Triclinic Hg3As2Br2 from first principles

This crystal was modelled from Hg3As2Cl2 (P-1) by replacing Cl by Br.

VASP relaxed the cell in HSE06+D3, with PBE PAW potentials (As, Br, Hg), a 450 eV cutoff, Gaussian smearing of 0.02 eV, 25% exact exchange screened at 0.2 1/Å, and energies, forces and stresses corrected to twice the k-points along each axis by r2SCAN's change. That geometry also served for G0W0@HSE06 (VASP).

Computing times, on virtual CPUs of a shared AMD EPYC server
Method | k-points | One run
HSE06+D3 (VASP) | 3×3×2 | not given
r2SCAN+D3(BJ) (our DFT code) | 6×6×3 | 79 s on 1 CPU
r2SCAN+D3(BJ)-ATM+SOC (our DFT code) | 6×6×3 | 1.7 min on 2 CPUs
G0W0@HSE06 (VASP) | 2×3×1 | not given
QSGW (VASP) | 2×3×1 | not given
One run is the wall time to compute the 7-atom cell from scratch, at fixed geometry with those k-points, plus any analysis of its bands, orbitals and charges, which differs between methods. Semilocal runs correct the energies, forces and stresses of HSE06+D3 (VASP) for a coarse k-mesh, and a single run's time leaves them out.

The G0W0@HSE06 k-mesh misses a band edge, which was reached by a step of 0.25 eV along the r2SCAN+D3(BJ) bands. Spin-orbit coupling is left out of the properties listed below, though the crystal holds Hg. HSE06+D3 (VASP): In tests on layered crystals, this functional mostly had a layer's own lattice within 1%, but put the layers 2 to 3% too far apart. The HSE06+D3 k-mesh is coarse, which can put its gap about 0.1 eV off.

The crystal is triclinic (P-1). Its primitive cell in POSCAR format:
Hg3As2Br2
1.0
6.341 -1.117 -0.6551
-3.6653 4.6996 0.7463
-0.8048 -1.2901 8.4201
Br As Hg
2 2 3
Direct
0.3439 0.6012 0.6297
0.6561 0.3988 0.3703
0.243 0.5828 0.0333
0.757 0.4172 0.9667
0 0 0
0.2635 0.5788 0.327
0.7365 0.4212 0.673

At 0 K, HSE06+D3 finds no imaginary vibration at the zone centre.

Property | Method and value
Band gap (eV) | HSE06+D3 gives 1.38, G0W0@HSE06 gives 1.57
Volume per atom (Å³) | HSE06+D3 gives 31.09

In HSE06+D3 the gap is indirect. QSGW tends to overestimate gaps. The self-consistent QSGW in the program VASP gives a band gap of 1.72 eV. Local-orbital LDA in the program CP2K disagrees on the band gap, giving 0.34 eV. rVV10 in our DFT code disagrees on the band gap, giving 0.43 eV. The machine-learned potential MACE-MPA-0+D3(BJ) has no result, as it relaxes the crystal to another structure.